Computed properties of CsNaPb2F6 (R3)

CsNaPb2F6 was derived from CsTlPb2F6 (R3; itself made from CsPbF3 by substitution) by replacing Tl by Na.

The geometry is from PBE (VASP, 520 eV cutoff) under symmetry constraints. Single-point runs followed with the hybrid HSE06@PBE (GPAW). Values from the machine-learned potential SevenNet-0 follow a separate relaxation.

Computing times, on virtual CPUs of a shared server
Method | k-points | One run
PBE (VASP) | 5×5×5 | not given
LAK (VASP) | 5×5×5 | not given
HSE06@PBE (GPAW) | 3×3×3 | 1.7 min on 4 CPUs
SevenNet-0 | n/a | under 1 s on 1 CPU
One run is the wall time to compute the 10-atom cell from scratch, at fixed geometry with those k-points, plus any analysis of its bands, orbitals and charges, which differs between methods.

The HSE06@PBE k-mesh misses a band edge, which was reached by a step of 0.30 eV along the PBE bands. Spin-orbit coupling is left out of the properties listed below, though the crystal holds Pb.

data_CsNaPb2F6
_symmetry_space_group_name_H-M 'R3'
_symmetry_Int_Tables_number 146
_cell_length_a 6.528
_cell_length_b 6.528
_cell_length_c 16.817
_cell_angle_alpha 90
_cell_angle_beta 90
_cell_angle_gamma 120
loop_
_atom_site_label
_atom_site_fract_x
_atom_site_fract_y
_atom_site_fract_z
F1 0.4635 0.0369 0.2395
F2 0.3276 0.3513 0.0807
Cs1 0 0 0.2619
Na1 0 0 0.8005
Pb1 0 0 0.009
Pb2 0 0 0.4977

At 0 K, SevenNet-0 finds no imaginary vibration in a supercell of 80 atoms.

Property | Method and value
Band gap (eV) | PBE gives 3.77, HSE06@PBE gives 4.91
Formation energy (eV/atom) | PBE gives −2.492, SevenNet-0 gives −2.474
Volume per atom (Å³) | PBE gives 20.69, SevenNet-0 gives 20.75
Bulk modulus (GPa) | SevenNet-0 gives 31
Harmonic-mean electron mass (m_e) | PBE gives 0.740
Harmonic-mean hole mass (m_e) | PBE gives 0.84

In PBE the gap is indirect; the valence edge is mainly F p and Pb s.